Relaxed structures: Hg6Si2O7

In Hg6Si2O7, one Si atom in 4 was replaced by Ga, Ge or Bi. All runs used one cell of 30 atoms, in which the atoms and the lattice relaxed.

Ga substituting for Si in Hg6Si2O7 (C2/m), 1 in 4, relaxed in PBEsol (VASP):
30
Lattice="0 -7.5272 0 -3.792 3.7636 -5.6576 8.1665 -3.7636 -5.5049" pbc="T T T"
Hg 2.057 -5.709 -8.866
Hg 2.057 -1.818 -8.866
Hg 4.477 -5.694 -7.952
Hg 4.477 -1.834 -7.952
O 6.392 -9.076 -7.068
O 6.392 -5.978 -7.068
O 0.458 -5.117 -7.046
O 0.458 -2.41 -7.046
O -1.09 0 -6.418
O 4.698 -3.764 -6.247
Ga 6.616 -7.527 -6.09
Si 0.641 -3.764 -6.131
Hg 0.987 0 -5.901
Hg 6.857 -3.764 -5.841
O 2.143 -3.764 -5.516
Hg -2.564 -3.764 -5.354
Hg 3.454 -7.527 -5.207
Si -2.173 0 -5.145
Si 3.67 -3.764 -4.96
O -0.425 -3.764 -4.863
O 5.492 -7.527 -4.605
O -1.975 -1.362 -4.241
O -1.975 1.362 -4.241
O 3.88 -5.114 -4.045
O 3.88 -2.413 -4.045
Hg -0.108 -5.719 -3.233
Hg -0.108 -1.808 -3.233
Hg 2.299 -5.722 -2.272
Hg 2.299 -1.806 -2.272
O 0.167 -3.764 -0.129

Ge substituting for Si in Hg6Si2O7 (C2/m), 1 in 4, relaxed in PBEsol (VASP):
30
Lattice="0 -7.6487 0 -3.7414 3.8244 -5.6605 8.1562 -3.8244 -5.5737" pbc="T T T"
Hg 2.091 -5.845 -8.895
Hg 2.091 -1.804 -8.895
Hg 4.487 -5.789 -7.989
Hg 4.487 -1.86 -7.989
O 6.42 -9.116 -7.108
O 6.42 -6.181 -7.108
O 0.486 -5.186 -7.094
O 0.486 -2.463 -7.094
O -1.134 0 -6.392
O 4.778 -3.824 -6.307
Ge 6.6 -7.649 -6.153
Si 0.679 -3.824 -6.189
Hg 0.95 0 -5.924
Hg 6.892 -3.824 -5.848
O 2.201 -3.824 -5.611
O -3.677 0 -5.637
Hg -2.487 -3.824 -5.375
Hg 3.427 -7.649 -5.298
Si -2.158 0 -5.087
Si 3.723 -3.824 -5.03
O -0.377 -3.824 -4.91
O 5.499 -7.649 -4.759
O -1.967 -1.365 -4.191
O -1.967 1.365 -4.191
O 3.914 -5.182 -4.119
O 3.914 -2.467 -4.119
Hg -0.059 -5.834 -3.303
Hg -0.059 -1.814 -3.303
Hg 2.306 -5.837 -2.318
Hg 2.306 -1.812 -2.318

Bi substituting for Si in Hg6Si2O7 (C2/m), 1 in 4, relaxed in PBEsol (VASP):
30
Lattice="0 -7.7923 0 -3.7163 3.8962 -5.7672 8.2141 -3.8962 -5.7556" pbc="T T T"
O 4.536 -3.896 -11.412
Hg 2.133 -5.913 -9.045
Hg 2.133 -1.88 -9.045
Hg 4.597 -5.658 -8.343
Hg 4.597 -2.135 -8.343
O 6.58 -9.631 -7.491
O 6.58 -5.954 -7.491
O 0.54 -5.26 -7.189
O 0.54 -2.533 -7.189
O -1.164 0 -6.688
Bi 6.41 -7.792 -6.458
Si 0.737 -3.896 -6.278
O 4.831 -3.896 -6.325
Hg 0.915 0 -6.145
Hg 6.975 -3.896 -5.994
O 2.256 -3.896 -5.688
Hg -2.427 -3.896 -5.453
Si -2.098 0 -5.311
Hg 3.29 -7.792 -5.203
Si 3.765 -3.896 -5.065
O -0.31 -3.896 -4.992
O 5.337 -7.792 -4.604
O -1.842 -1.37 -4.441
O -1.842 1.37 -4.441
O 3.938 -5.246 -4.135
O 3.938 -2.546 -4.135
Hg 0.034 -6.023 -3.475
Hg 0.034 -1.769 -3.475
Hg 2.354 -6.001 -2.373
Hg 2.354 -1.791 -2.373
